V6Co6C (Fd-3m)

The starting structure is that of Mo6Co6C (Fd-3m), with Mo replaced by V.

VASP relaxed the atoms and the lattice in PBE, with PBE PAW potentials (C, V_pv, Co), a 520 eV cutoff, Gaussian smearing of 0.1 eV and 4×4×4 k-points along the computed cell's own vectors. The spins are collinear and spin–orbit coupling is left out, so no moment has an orbital part. An atom's moment is the part within a sphere round it, so the atoms' moments needn't add up to the cell's.

Computing times, on virtual CPUs of a shared Intel Xeon server
Method | k-points | Work | Runs | Total CPU time
PBE (VASP) | 4×4×4 | 1 cell of 26 atoms, relaxed | 2 | 49 min
A total includes any relaxation, mostly from another method's geometry, and further runs for band edges, spin states, other properties or references, whose cells and meshes can differ.

The PBE formation energy is against the pure elements, each relaxed by the same method, and has no fitted corrections. In a test on known compounds, such values lay typically 0.05 eV per atom from measured enthalpies, and over 0.18 in one case of ten. It doesn't show whether the crystal is stable against other compounds.

The crystal is cubic, Fd-3m (No. 227, origin choice 1), with a = 10.571 Å. These and the sites are of the conventional cell, and the computed one has 26 atoms.

Element | Site | Position | Spin moment in PBE (μB)
C | 8a | 0, 0, 0 | 0.00
V | 48f | 0, 0, 0.1940 | 0.00
Co | 32e | 0.0854, 0.0854, 0.4146 | 0.00
Co | 16d | 0.1250, 0.1250, 0.6250 | 0.00

Net spin moment of the 26-atom cell: PBE gives 0.00 μB
Formation energy: PBE gives −0.193 eV/atom
Volume: PBE gives 11.36 Å³ per atom

In PBE the state given has no atom with a moment of 0.1 μB or more, and no gap or one of under 0.1 eV. Its spins started with sizes of 2.5 μB on V and 2.5 μB on Co. The crystal was relaxed from a start with parallel spins. No antiparallel start was tried, and one might keep its moments. The relaxation kept the symmetry of the atoms and their starting spins. Any distortions of under 0.02 Å were then averaged out.